Relaxed structures from a DFT study of Sn on Ge's site in GeO2 (P3121)

They can include metastable forms and reference structures, such as a clean host or a free molecule. Learned potentials proposed many of the starting structures, and made any amorphous part.

A periodic cell (Ge23O48Sn), relaxed in r2SCAN:
72
Lattice="-4.9875 -8.6387 0 -9.9751 0 0 0 0 -11.3487" pbc="T T T"
Ge -8.597 -6.256 -11.347
Ge -11.071 -1.978 -11.327
O -6.667 -0.326 -11.004
O -4.295 -4.571 -10.923
O -9.234 -4.697 -10.837
O -1.708 -0.397 -10.849
O -13.946 -7.164 -10.006
O -6.292 -2.899 -9.96
O -8.759 -7.315 -9.946
O -11.312 -3.057 -9.946
Sn -12.799 -8.633 -9.455
Ge -7.707 -8.636 -9.457
Ge -5.274 -4.256 -9.481
Ge -10.263 -4.378 -9.436
O -11.276 -5.737 -8.954
O -6.32 -5.578 -8.968
O -3.769 -1.32 -8.968
O -8.953 -1.468 -8.906
O -6.691 -8.238 -8.068
O -4.245 -3.939 -8.08
O -9.283 -4.064 -7.995
O -11.645 -8.309 -7.913
Ge -6.077 -6.66 -7.589
Ge -3.607 -2.381 -7.568
Ge -11.033 -6.723 -7.497
Ge -8.658 -2.491 -7.507
O -4.393 -6.915 -7.121
O -6.956 -2.656 -7.076
O -1.94 -2.628 -7.062
O -9.349 -6.928 -7.044
O -6.869 -5.997 -6.152
O -4.451 -1.692 -6.179
O -11.88 -5.989 -6.128
O -9.421 -1.768 -6.089
Ge -13.565 -6.243 -5.689
Ge -6.125 -1.932 -5.692
Ge -8.54 -6.223 -5.644
Ge -1.135 -1.951 -5.642
O -9.197 -4.666 -5.152
O -4.241 -4.679 -5.212
O -6.751 -0.371 -5.177
O -1.749 -0.367 -5.187
O -13.795 -7.316 -4.303
O -8.763 -7.287 -4.251
O -6.291 -2.983 -4.282
O -11.309 -3.014 -4.246
Ge -10.236 -4.324 -3.761
Ge -5.248 -4.316 -3.808
Ge -7.768 0 -3.784
Ge -2.756 -0.001 -3.783
O -11.277 -5.658 -3.285
O -6.318 -5.628 -3.323
O -3.776 -1.352 -3.315
O -8.806 -1.325 -3.265
O -11.739 -8.268 -2.391
O -6.736 -8.273 -2.379
O -9.232 -3.96 -2.355
O -4.212 -3.973 -2.416
Ge -11.113 -6.708 -1.874
Ge -6.124 -6.689 -1.925
Ge -8.581 -2.397 -1.878
Ge -3.558 -2.415 -1.92
O -4.434 -6.874 -1.476
O -9.44 -6.95 -1.386
O -6.896 -2.653 -1.436
O -1.888 -2.645 -1.413
O -11.945 -5.985 -0.489
O -6.929 -6.012 -0.505
O -4.37 -1.71 -0.523
O -9.386 -1.726 -0.447
Ge -3.673 -6.145 -0.06
Ge -6.053 -1.913 -0.068

A periodic cell (Ge23O48Sn, charge +2), relaxed in r2SCAN:
72
Lattice="-4.9875 -8.6387 0 -9.9751 0 0 0 0 -11.3487" pbc="T T T"
Ge -8.657 -6.297 -11.333
Ge -6.411 -2.048 -11.193
O -4.436 -4.414 -10.996
O -9.347 -4.727 -10.925
O -1.912 -0.373 -10.89
O -4.119 -6.933 -10.153
O -7.304 -0.675 -10.223
O -11.402 -3.019 -9.96
O -8.769 -7.242 -9.836
O -6.54 -3.106 -9.805
Ge -10.297 -4.299 -9.515
Ge -7.737 -8.605 -9.399
Ge -5.291 -4.303 -9.44
O -8.364 -1.033 -9.194
Sn -12.811 -7.575 -8.928
O -6.296 -5.637 -8.893
O -3.818 -1.251 -8.855
O -11.181 -5.713 -8.798
O -9.147 -3.833 -8.246
O -6.506 -8.32 -8.129
O -4.171 -3.969 -8.124
Ge -8.36 -2.352 -7.763
O -11.396 -8.126 -7.742
Ge -5.934 -6.751 -7.592
Ge -3.545 -2.415 -7.556
O -4.108 -6.876 -7.283
Ge -10.639 -6.58 -7.28
O -1.849 -2.693 -7.187
O -6.759 -2.575 -7.127
O -8.952 -6.792 -6.991
O -9.347 -1.516 -6.547
O -4.306 -1.798 -6.084
O -6.492 -6.158 -6.033
O -11.681 -5.867 -6.036
Ge -10.935 -1.964 -5.847
Ge -13.367 -6.245 -5.659
Ge -5.996 -1.959 -5.631
Ge -8.16 -6.274 -5.453
O -1.711 -0.495 -5.218
O -8.964 -4.749 -5.113
O -4.132 -4.75 -5.127
O -6.585 -0.406 -5.062
O -11.081 -3.046 -4.462
O -13.749 -7.447 -4.45
O -6.326 -3.121 -4.355
O -8.649 -7.43 -4.235
Ge -10.179 -4.423 -3.864
Ge -5.297 -4.438 -3.82
Ge -2.734 -0.235 -3.795
Ge -7.733 -0.074 -3.758
O -11.267 -5.731 -3.369
O -6.443 -5.737 -3.421
O -8.804 -1.416 -3.378
O -3.947 -1.4 -3.269
O -6.717 -8.442 -2.395
O -11.911 -8.248 -2.258
O -9.37 -4.019 -2.347
O -4.493 -3.988 -2.304
Ge -6.257 -6.794 -1.998
Ge -11.169 -6.687 -1.887
Ge -8.798 -2.42 -1.923
Ge -3.949 -2.38 -1.792
O -4.532 -6.806 -1.61
O -9.553 -7.053 -1.303
O -2.277 -2.67 -1.33
O -7.152 -2.606 -1.314
O -7.011 -6.08 -0.567
O -9.65 -1.718 -0.554
O -12.039 -5.942 -0.515
O -4.806 -1.589 -0.417
Ge -3.812 -5.946 -0.273
Ge -1.335 -1.953 -0.038

A periodic cell (Ge23O48Sn, charge +1, atomic moments summing to 0.8 μB), relaxed in r2SCAN:
72
Lattice="-4.9875 -8.6387 0 -9.9751 0 0 0 0 -11.3487" pbc="T T T"
Ge -8.601 -6.251 -11.346
Ge -11.076 -1.975 -11.327
O -6.673 -0.308 -11.008
O -9.249 -4.691 -10.851
O -4.318 -4.558 -10.929
O -1.709 -0.389 -10.859
O -13.985 -7.174 -10.037
O -8.748 -7.297 -9.931
O -11.318 -3.044 -9.938
O -6.29 -2.866 -9.948
Ge -7.692 -8.62 -9.456
Ge -5.275 -4.232 -9.473
Sn -12.802 -8.598 -9.447
Ge -10.263 -4.365 -9.441
O -6.33 -5.541 -8.951
O -3.759 -1.297 -8.959
O -11.267 -5.731 -8.944
O -8.95 -1.429 -8.871
O -6.652 -8.228 -8.083
O -4.214 -3.927 -8.094
O -9.262 -4.053 -8.013
O -11.618 -8.297 -7.914
Ge -6.053 -6.645 -7.597
Ge -3.58 -2.371 -7.569
Ge -10.998 -6.707 -7.485
Ge -8.636 -2.489 -7.504
O -4.354 -6.888 -7.159
O -6.929 -2.653 -7.086
O -1.911 -2.62 -7.072
O -9.313 -6.922 -7.048
O -4.425 -1.689 -6.174
O -11.854 -5.996 -6.11
O -6.831 -6.017 -6.135
O -9.393 -1.788 -6.07
Ge -13.551 -6.243 -5.699
Ge -6.099 -1.94 -5.695
Ge -8.505 -6.233 -5.635
Ge -11.09 -1.966 -5.637
O -4.23 -4.685 -5.211
O -6.739 -0.38 -5.17
O -1.728 -0.381 -5.181
O -9.182 -4.682 -5.148
O -13.802 -7.334 -4.33
O -8.754 -7.304 -4.254
O -11.304 -3.038 -4.251
O -6.279 -2.986 -4.285
Ge -10.229 -4.345 -3.762
Ge -5.241 -4.325 -3.806
Ge -7.78 -0.011 -3.786
Ge -2.75 -0.02 -3.787
O -11.281 -5.671 -3.277
O -6.333 -5.621 -3.327
O -3.779 -1.365 -3.32
O -8.819 -1.329 -3.255
O -11.749 -8.275 -2.387
O -6.732 -8.282 -2.382
O -9.222 -3.976 -2.357
O -4.204 -3.983 -2.413
Ge -11.123 -6.71 -1.857
Ge -6.138 -6.689 -1.935
Ge -8.586 -2.41 -1.872
Ge -3.558 -2.421 -1.92
O -4.439 -6.854 -1.502
O -9.453 -6.966 -1.369
O -6.895 -2.644 -1.437
O -1.887 -2.644 -1.414
O -11.96 -5.99 -0.476
O -6.934 -6.016 -0.509
O -4.37 -1.702 -0.527
O -9.383 -1.743 -0.436
Ge -3.697 -6.13 -0.074
Ge -6.053 -1.902 -0.072

A periodic cell (Ge53O108Sn), relaxed in r2SCAN:
162
Lattice="7.4813 -4.3193 -11.3487 0 8.6387 -11.3487 7.4813 4.3193 11.3487" pbc="T T T"
O 8.026 2.561 -17.454
Ge 6.337 2.378 -17.003
O 5.716 3.956 -16.542
O 6.134 1.325 -15.602
O 3.685 5.662 -15.626
O 8.665 5.651 -15.635
Ge 7.192 0 -15.132
Ge 4.716 4.325 -15.134
Ge 9.704 4.323 -15.124
O 6.197 7.293 -14.671
O 8.651 3.003 -14.632
O 11.166 7.298 -14.637
O 8.203 0.374 -13.732
O 5.755 4.672 -13.748
O 10.724 4.681 -13.727
Ge 6.412 6.233 -13.275
Ge 8.831 1.942 -13.232
Ge 11.367 6.243 -13.235
O 3.074 5.982 -12.783
O 8.083 6.006 -12.773
O 5.528 1.707 -12.749
O 5.604 6.922 -11.868
O 8.012 2.657 -11.839
O 10.553 6.939 -11.829
Ge 8.797 -1.825 -11.399
Ge 3.921 6.711 -11.412
Ge 8.874 6.708 -11.355
Ge 6.339 2.416 -11.349
Ge 11.334 2.362 -11.339
O 3.304 8.297 -10.998
O 8.178 -0.249 -10.911
O 10.715 3.936 -10.855
O 5.702 3.985 -10.874
O 8.241 8.275 -10.864
O 13.238 8.252 -10.851
O 8.511 -2.848 -9.996
O 3.693 5.71 -9.965
O 8.672 5.654 -9.952
O 11.133 1.294 -9.943
O 6.135 1.379 -9.934
O 13.629 5.608 -9.943
Ge 7.186 0.044 -9.472
Ge 9.705 4.319 -9.46
Ge 4.701 4.354 -9.465
Sn 2.168 8.641 -9.457
Ge 7.235 8.64 -9.458
Ge 12.223 8.639 -9.457
O 6.147 -1.286 -8.971
O 3.652 3.028 -8.972
O 8.655 2.995 -8.97
O 6.185 7.314 -8.972
O 11.174 7.315 -8.963
O 1.029 7.171 -8.918
O 8.207 0.377 -8.07
O 5.716 4.696 -8.061
O 10.712 4.685 -8.057
O 8.244 9.004 -8.052
O 13.24 9.026 -8.066
O 3.31 8.982 -7.92
Ge 6.379 -2.355 -7.584
Ge 8.843 1.938 -7.568
Ge 3.853 1.96 -7.576
Ge 6.354 6.259 -7.567
Ge 11.346 6.251 -7.566
Ge 1.316 6.147 -7.516
O 8.062 -2.6 -7.103
O 5.525 1.715 -7.083
O 10.515 1.693 -7.076
O 3.015 5.985 -7.074
O 8.026 6.017 -7.073
O 13.017 6.008 -7.069
O 5.563 -1.687 -6.167
O 3.022 2.635 -6.171
O 8.024 2.634 -6.166
O 13.01 2.613 -6.166
O 5.517 6.943 -6.171
O 10.524 6.944 -6.164
O 10.557 -1.662 -6.131
Ge 3.887 -1.923 -5.681
Ge 8.874 -1.921 -5.68
Ge 1.351 2.379 -5.683
Ge 6.349 2.397 -5.678
Ge 11.338 2.382 -5.673
Ge 3.843 6.703 -5.684
Ge 8.85 6.709 -5.673
O 3.243 -0.361 -5.19
O 8.233 -0.354 -5.203
O 0.72 3.946 -5.184
O 5.713 3.961 -5.186
O 10.71 3.952 -5.186
O 3.23 8.27 -5.175
O 8.219 8.275 -5.178
O 1.171 1.318 -4.283
O 6.17 1.332 -4.28
O 11.149 1.321 -4.273
O 3.662 5.653 -4.273
O 8.662 5.652 -4.27
O 6.198 9.986 -4.244
Ge 2.223 -0.003 -3.791
Ge 7.22 0.005 -3.802
Ge 12.197 -0.005 -3.782
Ge 4.7 4.32 -3.783
Ge 9.702 4.32 -3.783
Ge 7.219 8.635 -3.766
O 3.661 2.988 -3.293
O 8.661 2.988 -3.295
O 13.614 2.996 -3.312
O 6.169 7.308 -3.286
O 11.149 7.319 -3.294
O 8.664 11.628 -3.28
O 3.23 0.369 -2.393
O 8.221 0.364 -2.39
O 13.198 0.364 -2.374
O 5.714 4.678 -2.382
O 10.711 4.688 -2.381
O 8.234 8.993 -2.366
Ge 3.843 1.937 -1.882
Ge 8.85 1.93 -1.894
Ge 13.818 1.941 -1.912
Ge 6.349 6.242 -1.889
Ge 11.338 6.258 -1.894
Ge 8.873 10.561 -1.887
O 0.545 1.759 -1.46
O 5.517 1.697 -1.395
O 10.524 1.695 -1.402
O 3.021 6.005 -1.395
O 8.023 6.005 -1.4
O 5.561 10.325 -1.399
O 8.026 2.622 -0.493
O 13.017 2.631 -0.496
O 3.015 2.654 -0.492
O 5.525 6.924 -0.483
O 10.515 6.946 -0.49
O 8.06 11.238 -0.464
Ge 6.354 2.382 0
Ge 11.346 2.389 0
Ge 8.843 6.702 0.001
Ge 6.377 10.995 0.017
O 5.714 3.945 0.492
O 10.711 3.955 0.488
O 8.205 8.263 0.501
O 6.185 1.327 1.406
O 11.174 1.325 1.398
O 8.656 5.646 1.404
Ge 4.701 4.288 1.898
Ge 9.705 4.322 1.893
Ge 7.186 8.596 1.905
O 3.693 2.932 2.4
O 8.672 2.987 2.387
O 6.134 7.263 2.368
O 5.704 4.655 3.305
O 10.717 4.705 3.287
O 8.18 8.89 3.342
Ge 3.924 1.93 3.846
Ge 8.876 1.932 3.789
Ge 6.34 6.224 3.783
O 5.607 1.719 4.302
O 10.555 1.7 4.262
O 8.012 5.983 4.273
O 8.086 2.634 5.208
Ge 6.414 2.407 5.709
O 5.754 3.968 6.18

A periodic cell (Ge23O48Sn, charge +2), relaxed in HSE06:
72
Lattice="-4.9875 -8.6387 0 -9.9751 0 0 0 0 -11.3487" pbc="T T T"
Ge -6.383 -2.068 -11.185
O -4.342 -4.507 -10.952
O -9.326 -4.775 -10.915
O -1.867 -0.427 -10.83
O -4.086 -7.054 -10.188
O -7.302 -0.76 -10.146
O -11.339 -3.058 -9.983
O -8.718 -7.262 -9.889
O -6.436 -3.145 -9.847
Ge -10.274 -4.341 -9.536
Ge -5.221 -4.318 -9.453
Ge -7.728 -8.605 -9.41
O -8.381 -1.148 -9.189
O -6.212 -5.627 -8.897
Sn -12.964 -7.74 -8.844
O -11.177 -5.684 -8.812
O -3.792 -1.216 -8.832
O -9.143 -3.864 -8.276
O -6.548 -8.264 -8.136
O -4.157 -3.918 -8.146
O -11.472 -8.095 -7.735
Ge -8.421 -2.424 -7.708
Ge -5.987 -6.725 -7.594
Ge -3.564 -2.386 -7.564
O -4.182 -6.896 -7.253
Ge -10.743 -6.55 -7.325
O -6.831 -2.58 -7.107
O -1.905 -2.648 -7.143
O -9.082 -6.753 -6.996
O -9.416 -1.566 -6.564
O -6.595 -6.167 -6.077
O -11.752 -5.873 -6.068
O -4.376 -1.814 -6.132
Ge -10.981 -1.973 -5.815
Ge -6.03 -1.974 -5.656
Ge -13.398 -6.241 -5.646
Ge -8.246 -6.279 -5.516
O -1.718 -0.529 -5.169
O -8.935 -4.752 -5.088
O -4.175 -4.787 -5.118
O -6.621 -0.456 -5.075
O -13.715 -7.46 -4.478
O -11.038 -3.079 -4.484
O -6.309 -3.126 -4.395
O -8.622 -7.415 -4.277
Ge -10.113 -4.393 -3.847
Ge -5.292 -4.396 -3.81
Ge -2.705 -0.162 -3.772
Ge -7.713 -0.061 -3.776
O -6.367 -5.695 -3.374
O -11.168 -5.69 -3.346
O -8.776 -1.356 -3.33
O -3.883 -1.312 -3.213
O -6.691 -8.348 -2.416
O -9.312 -3.944 -2.374
O -11.863 -8.197 -2.336
O -4.496 -3.882 -2.345
Ge -6.208 -6.741 -1.981
Ge -11.135 -6.675 -1.91
Ge -8.793 -2.363 -1.908
Ge -3.927 -2.328 -1.795
O -4.515 -6.763 -1.578
O -9.556 -7.049 -1.295
O -2.303 -2.643 -1.282
O -7.188 -2.547 -1.265
O -7.023 -6.086 -0.587
O -12.017 -5.968 -0.559
O -9.692 -1.706 -0.586
O -4.816 -1.609 -0.426
Ge -3.743 -6.017 -0.231
Ge -8.642 -6.313 -0.009
Ge -1.327 -1.98 -0.018

A periodic cell (Ge23O48Sn), relaxed in HSE06:
72
Lattice="-4.9875 -8.6387 0 -9.9751 0 0 0 0 -11.3487" pbc="T T T"
Ge -11.081 -1.999 -11.329
O -6.669 -0.378 -10.983
O -4.292 -4.622 -10.896
O -9.228 -4.751 -10.806
O -1.704 -0.451 -10.818
O -8.715 -7.346 -9.98
O -13.904 -7.195 -10.031
O -11.266 -3.086 -9.977
O -6.249 -2.928 -9.987
Sn -12.772 -8.635 -9.456
Ge -7.68 -8.637 -9.458
Ge -5.248 -4.257 -9.481
Ge -10.237 -4.378 -9.436
O -11.233 -5.71 -8.928
O -6.275 -5.551 -8.938
O -8.912 -1.439 -8.882
O -3.724 -1.29 -8.935
O -6.69 -8.185 -8.099
O -4.239 -3.885 -8.111
O -9.281 -4.012 -8.021
O -11.65 -8.258 -7.933
Ge -6.09 -6.638 -7.587
Ge -3.62 -2.358 -7.566
Ge -11.05 -6.699 -7.496
Ge -8.669 -2.469 -7.51
O -4.437 -6.887 -7.093
O -9.399 -6.897 -7.013
O -7 -2.63 -7.047
O -1.988 -2.604 -7.03
O -11.925 -6.009 -6.155
O -6.914 -6.019 -6.179
O -4.498 -1.714 -6.209
O -9.466 -1.797 -6.116
Ge -13.578 -6.264 -5.688
Ge -6.138 -1.953 -5.691
Ge -8.551 -6.242 -5.644
Ge -1.149 -1.975 -5.64
O -4.24 -4.731 -5.18
O -1.742 -0.419 -5.156
O -9.193 -4.716 -5.121
O -6.751 -0.424 -5.147
O -13.754 -7.345 -4.334
O -8.715 -7.315 -4.282
O -11.27 -3.043 -4.274
O -6.248 -3.01 -4.311
Ge -10.214 -4.325 -3.762
Ge -5.226 -4.315 -3.806
Ge -7.745 0 -3.784
Ge -2.726 0 -3.783
O -11.233 -5.632 -3.256
O -6.279 -5.599 -3.295
O -3.727 -1.324 -3.285
O -8.765 -1.295 -3.235
O -11.74 -8.215 -2.42
O -6.73 -8.22 -2.41
O -9.231 -3.908 -2.387
O -4.209 -3.922 -2.445
Ge -11.125 -6.687 -1.876
Ge -6.136 -6.664 -1.927
Ge -8.594 -2.376 -1.879
Ge -3.568 -2.396 -1.921
O -9.487 -6.928 -1.355
O -4.48 -6.843 -1.448
O -6.941 -2.631 -1.409
O -1.932 -2.622 -1.385
O -4.417 -1.74 -0.554
O -11.988 -6.011 -0.518
O -6.977 -6.035 -0.537
O -9.429 -1.752 -0.475
Ge -3.683 -6.167 -0.057
Ge -6.068 -1.938 -0.07
Ge -8.61 -6.279 0

A periodic cell (Ge23O48Sn, charge +1, net moment 1 μB), relaxed in HSE06:
72
Lattice="-4.9875 -8.6387 0 -9.9751 0 0 0 0 -11.3487" pbc="T T T"
Ge -11.081 -1.993 -11.315
O -4.308 -4.584 -10.899
O -6.679 -0.41 -10.864
O -9.2 -4.739 -10.805
O -1.691 -0.442 -10.812
O -13.98 -7.168 -10.105
O -8.72 -7.353 -9.992
O -11.262 -3.091 -9.977
O -6.236 -2.926 -9.954
Ge -7.678 -8.633 -9.458
Ge -10.225 -4.378 -9.445
Ge -5.225 -4.269 -9.441
Sn -12.963 -8.535 -9.272
O -11.218 -5.715 -8.942
O -6.268 -5.547 -8.921
O -8.946 -1.472 -8.852
O -3.716 -1.295 -8.944
O -6.659 -8.191 -8.115
O -4.205 -3.889 -8.096
O -11.553 -8.273 -8.026
O -9.27 -4.039 -8.02
Ge -6.082 -6.647 -7.579
Ge -3.6 -2.347 -7.56
Ge -10.991 -6.702 -7.519
Ge -8.663 -2.513 -7.47
O -4.403 -6.918 -7.134
O -6.983 -2.616 -7.052
O -9.352 -6.914 -7.02
O -1.968 -2.592 -7.028
O -11.899 -6.06 -6.181
O -6.886 -6.025 -6.168
O -4.485 -1.694 -6.215
O -9.449 -1.811 -6.093
Ge -13.551 -6.285 -5.707
Ge -6.119 -1.943 -5.685
Ge -8.53 -6.241 -5.639
Ge -1.139 -1.971 -5.629
O -4.21 -4.75 -5.2
O -1.72 -0.407 -5.159
O -9.189 -4.715 -5.135
O -6.742 -0.423 -5.132
O -13.743 -7.349 -4.345
O -8.706 -7.306 -4.276
O -11.269 -3.042 -4.265
O -6.219 -3.012 -4.318
Ge -12.726 -8.637 -3.772
Ge -7.697 -8.628 -3.79
Ge -10.21 -4.328 -3.773
Ge -5.2 -4.326 -3.83
O -11.231 -5.637 -3.269
O -6.278 -5.586 -3.314
O -3.718 -1.312 -3.298
O -8.779 -1.289 -3.241
O -11.789 -8.208 -2.36
O -6.721 -8.216 -2.409
O -9.233 -3.911 -2.387
O -4.212 -3.91 -2.443
Ge -11.122 -6.675 -1.881
Ge -6.14 -6.652 -1.947
Ge -8.64 -2.364 -1.89
Ge -3.545 -2.387 -1.948
O -4.471 -6.801 -1.491
O -6.969 -2.566 -1.414
O -1.924 -2.613 -1.378
O -9.494 -6.934 -1.346
O -6.971 -6.022 -0.551
O -4.418 -1.715 -0.573
O -11.98 -6.01 -0.504
O -9.421 -1.736 -0.459
Ge -3.69 -6.108 -0.112
Ge -6.022 -2.061 -0.081
Ge -8.6 -6.273 -0.006

A periodic cell (Ge23O48Sn, charge +2), relaxed in DD-RSH-CAM:
72
Lattice="-4.9875 -8.6387 0 -9.9751 0 0 0 0 -11.3487" pbc="T T T"
Ge -6.403 -2.076 -11.162
O -9.319 -4.808 -10.899
O -4.332 -4.557 -10.932
O -1.868 -0.475 -10.792
O -13.993 -7.068 -10.19
O -7.291 -0.793 -10.097
O -11.283 -3.072 -10.004
O -8.667 -7.268 -9.921
O -6.39 -3.151 -9.855
Ge -10.234 -4.332 -9.54
Ge -5.185 -4.303 -9.458
Ge -7.71 -8.593 -9.411
O -8.34 -1.166 -9.151
O -6.133 -5.6 -8.869
Sn -13.057 -7.803 -8.786
O -11.123 -5.623 -8.797
O -3.751 -1.172 -8.791
O -9.116 -3.826 -8.313
O -6.539 -8.211 -8.175
O -4.14 -3.856 -8.18
O -11.509 -8.029 -7.752
Ge -8.426 -2.421 -7.697
Ge -5.996 -6.705 -7.593
Ge -3.566 -2.356 -7.56
Ge -10.776 -6.511 -7.348
O -4.214 -6.907 -7.242
O -6.864 -2.552 -7.088
O -1.935 -2.605 -7.117
O -9.147 -6.733 -6.973
O -9.45 -1.585 -6.598
O -4.41 -1.836 -6.156
O -6.646 -6.198 -6.106
O -11.802 -5.881 -6.106
Ge -10.978 -1.982 -5.82
Ge -13.41 -6.26 -5.655
Ge -6.035 -1.998 -5.661
Ge -8.272 -6.311 -5.532
O -4.208 -4.851 -5.101
O -1.707 -0.587 -5.119
O -6.633 -0.518 -5.058
O -8.908 -4.805 -5.043
O -13.669 -7.489 -4.519
O -10.963 -3.114 -4.541
O -6.277 -3.162 -4.438
O -8.582 -7.457 -4.317
Ge -10.074 -4.392 -3.846
Ge -5.29 -4.406 -3.812
Ge -2.685 -0.169 -3.76
Ge -7.694 -0.062 -3.786
O -6.328 -5.696 -3.359
O -11.109 -5.668 -3.331
O -8.737 -1.324 -3.288
O -3.839 -1.294 -3.168
O -6.69 -8.307 -2.438
O -11.853 -8.145 -2.393
O -9.297 -3.89 -2.405
O -4.516 -3.838 -2.382
Ge -6.21 -6.729 -1.981
Ge -11.138 -6.655 -1.923
Ge -8.809 -2.338 -1.902
Ge -3.95 -2.323 -1.791
O -4.553 -6.746 -1.531
O -9.598 -7.02 -1.267
O -2.368 -2.638 -1.22
O -7.256 -2.507 -1.196
O -7.068 -6.104 -0.629
O -12.051 -5.967 -0.618
O -9.765 -1.721 -0.635
O -4.871 -1.644 -0.454
Ge -3.736 -6.041 -0.217
Ge -8.652 -6.32 -0.017
Ge -1.352 -1.999 -0.011

A periodic cell (Ge23O48Sn), relaxed in DD-RSH-CAM:
72
Lattice="-4.9875 -8.6387 0 -9.9751 0 0 0 0 -11.3487" pbc="T T T"
Ge -11.091 -2.017 -11.331
O -6.673 -0.43 -10.958
O -4.287 -4.67 -10.866
O -9.223 -4.802 -10.773
O -1.702 -0.501 -10.783
O -13.86 -7.223 -10.059
O -8.672 -7.375 -10.016
O -11.218 -3.11 -10.008
O -6.209 -2.96 -10.019
Sn -12.752 -8.635 -9.456
Ge -7.659 -8.637 -9.458
Ge -5.225 -4.259 -9.482
Ge -10.213 -4.377 -9.434
O -11.194 -5.678 -8.896
O -6.228 -5.526 -8.907
O -8.869 -1.411 -8.854
O -3.683 -1.261 -8.898
O -6.687 -8.134 -8.134
O -9.275 -3.965 -8.051
O -4.234 -3.834 -8.144
O -11.654 -8.206 -7.958
Ge -6.1 -6.62 -7.585
Ge -3.631 -2.34 -7.566
Ge -11.064 -6.675 -7.494
Ge -8.677 -2.452 -7.51
O -4.48 -6.863 -7.06
O -9.446 -6.869 -6.978
O -7.041 -2.608 -7.013
O -2.034 -2.584 -6.996
O -11.971 -6.028 -6.184
O -6.959 -6.039 -6.211
O -4.543 -1.735 -6.243
O -9.511 -1.823 -6.147
Ge -13.591 -6.281 -5.687
Ge -6.147 -1.971 -5.689
Ge -8.561 -6.257 -5.644
Ge -1.16 -1.996 -5.638
O -9.191 -4.763 -5.089
O -4.24 -4.781 -5.145
O -6.75 -0.475 -5.115
O -1.737 -0.47 -5.122
O -13.712 -7.373 -4.365
O -8.67 -7.342 -4.316
O -11.231 -3.071 -4.304
O -6.207 -3.037 -4.344
Ge -10.195 -4.325 -3.763
Ge -5.207 -4.316 -3.804
Ge -7.724 0 -3.784
Ge -2.703 -0.001 -3.783
O -6.242 -5.571 -3.264
O -3.683 -1.297 -3.251
O -11.193 -5.605 -3.224
O -8.724 -1.267 -3.203
O -11.738 -8.165 -2.451
O -4.206 -3.875 -2.477
O -6.725 -8.169 -2.444
O -9.23 -3.858 -2.421
Ge -11.135 -6.669 -1.878
Ge -6.148 -6.643 -1.928
Ge -8.606 -2.359 -1.88
Ge -3.578 -2.381 -1.922
O -4.524 -6.817 -1.417
O -6.987 -2.613 -1.381
O -1.976 -2.601 -1.353
O -9.532 -6.906 -1.322
O -7.023 -6.054 -0.572
O -12.03 -6.033 -0.553
O -4.463 -1.768 -0.589
O -9.472 -1.776 -0.508
Ge -3.692 -6.184 -0.056
Ge -6.081 -1.961 -0.072
Ge -8.62 -6.297 -0.001

A periodic cell (Ge23O48Sn, charge +1, net moment 1 μB), relaxed in DD-RSH-CAM:
72
Lattice="-4.9875 -8.6387 0 -9.9751 0 0 0 0 -11.3487" pbc="T T T"
Ge -11.103 -2.007 -11.321
O -4.3 -4.64 -10.873
O -9.211 -4.795 -10.78
O -6.707 -0.469 -10.839
O -1.704 -0.492 -10.777
O -13.934 -7.207 -10.138
O -8.687 -7.382 -10.022
O -11.22 -3.108 -10.006
O -6.205 -2.974 -9.984
Ge -7.666 -8.634 -9.453
Ge -10.212 -4.376 -9.448
Ge -5.203 -4.282 -9.445
Sn -12.953 -8.511 -9.226
O -11.192 -5.681 -8.905
O -6.213 -5.543 -8.892
O -3.691 -1.262 -8.902
O -8.896 -1.444 -8.822
O -6.661 -8.149 -8.143
O -9.273 -3.993 -8.051
O -4.204 -3.844 -8.13
O -11.571 -8.201 -7.996
Ge -6.084 -6.642 -7.574
Ge -3.619 -2.334 -7.56
Ge -11.001 -6.652 -7.492
Ge -8.679 -2.501 -7.468
O -4.427 -6.899 -7.114
O -9.389 -6.859 -6.986
O -7.032 -2.602 -7.01
O -2.021 -2.579 -6.997
O -6.909 -6.056 -6.187
O -11.942 -6.047 -6.193
O -4.536 -1.726 -6.245
O -9.505 -1.833 -6.126
Ge -13.566 -6.295 -5.704
Ge -6.134 -1.968 -5.681
Ge -8.523 -6.25 -5.631
Ge -1.162 -1.995 -5.63
O -4.233 -4.803 -5.162
O -9.177 -4.755 -5.102
O -6.743 -0.475 -5.102
O -1.735 -0.465 -5.123
O -13.713 -7.385 -4.387
O -8.663 -7.329 -4.305
O -11.241 -3.077 -4.3
O -6.194 -3.041 -4.346
Ge -7.688 -8.635 -3.784
Ge -10.198 -4.333 -3.782
Ge -5.202 -4.332 -3.823
Ge -7.732 -0.004 -3.78
O -6.261 -5.568 -3.283
O -3.694 -1.288 -3.257
O -11.193 -5.622 -3.248
O -8.749 -1.266 -3.216
O -4.228 -3.873 -2.471
O -11.787 -8.168 -2.408
O -6.724 -8.179 -2.439
O -9.251 -3.869 -2.421
Ge -11.132 -6.666 -1.892
Ge -6.163 -6.641 -1.948
Ge -8.669 -2.354 -1.897
Ge -3.573 -2.379 -1.944
O -4.523 -6.777 -1.466
O -7.034 -2.559 -1.38
O -9.542 -6.923 -1.313
O -1.987 -2.596 -1.344
O -7.024 -6.047 -0.582
O -4.486 -1.754 -0.603
O -12.022 -6.037 -0.549
O -9.48 -1.761 -0.5
Ge -3.699 -6.133 -0.117
Ge -6.055 -2.107 -0.087
Ge -8.619 -6.297 -0.005
